Relaxed structures from a DFT study of Mg on Y's site in Y3Al5O12 (Ia-3d)

They can include metastable forms and reference structures, such as a clean host or a free molecule. Learned potentials proposed many of the starting structures, and made any amorphous part.

A periodic cell (Al20MgO48Y11, charge +2, atomic moments summing to 0.8 μB), relaxed in DD-RSH-CAM:
80
Lattice="6.0052 6.0052 -6.0052 6.0052 6.0052 6.0052 6.0052 -6.0052 -6.0052" pbc="T T T"
O 11.749 0.521 -10.212
Al 8.987 -2.977 -8.957
Al 10.566 -0.061 -9.025
Al 9.044 2.959 -9.034
O 13.173 2.432 -8.627
O 9.415 1.177 -8.447
Al 11.978 3.013 -7.493
O 8.476 3.33 -7.253
O 7.81 -0.395 -6.625
O 11.434 1.773 -6.367
O 12.574 4.21 -6.351
O 6.584 -4.215 -6.338
Y 14.95 4.507 -6.064
Al 9.01 -1.514 -5.991
Y 9.021 1.455 -6.05
Al 9.136 4.39 -6.04
Al 17.88 6.002 -5.98
O 6.665 1.762 -5.73
O 7.697 5.456 -5.671
O 10.217 -0.378 -5.391
O 13.784 6.374 -5.409
Al 5.296 2.443 -4.901
O 8.389 -2.642 -4.792
O 14.43 2.662 -4.793
O 9.658 3.308 -4.782
Y 6.005 -3.007 -4.488
Y 12.052 2.969 -4.497
O 6.333 -0.563 -4.227
O 12.377 0.57 -4.213
O 11.616 5.437 -4.23
O 8.616 1.245 -3.582
O 15.373 4.773 -3.578
O 9.201 7.14 -3.637
O 13.252 8.416 -3.391
O 4.839 2.418 -3.259
Al 10.475 6.095 -3.073
Al 8.963 -3.016 -3.017
Y 10.511 -0.056 -3.031
Al 7.484 0.009 -3.014
Al 9.176 2.877 -2.979
O 8.15 4.527 -2.982
Y 13.525 5.994 -3.028
Y 4.504 -0.032 -2.909
Mg 7.341 6.398 -2.699
O 4.783 -2.39 -2.635
O 10.856 2.349 -2.617
O 13.213 3.596 -2.621
O 8.634 -1.197 -2.449
O 2.639 1.213 -2.39
O 9.46 4.732 -2.349
O 6.372 0.584 -1.775
O 5.683 5.387 -1.786
O 11.617 6.591 -1.833
Y 12.095 9.047 -1.558
Y 6.004 3.035 -1.476
Al 12.02 3.011 -1.47
O 9.514 8.639 -1.275
O 8.418 2.638 -1.233
O 3.601 3.349 -1.178
O 4.194 -0.354 -0.572
O 10.188 0.343 -0.591
O 7.824 6.336 -0.592
O 11.358 4.252 -0.366
Al 12.066 5.987 -0.061
Al 8.918 7.554 -0.058
Al 6.006 0.011 0.012
Y 2.98 1.528 0.003
Al 8.989 1.491 -0.001
Y 8.949 4.475 0.038
Al 6.002 5.985 -0.009
O 5.397 1.815 0.343
O 11.225 10.036 0.314
O 6.618 4.199 0.374
O 10.35 6.783 0.656
O 9.613 2.629 1.191
Al 6.011 2.989 1.498
O 8.673 4.818 2.364
O 4.798 3.564 2.638
Al 7.52 6.012 2.998
O 6.392 5.397 4.245
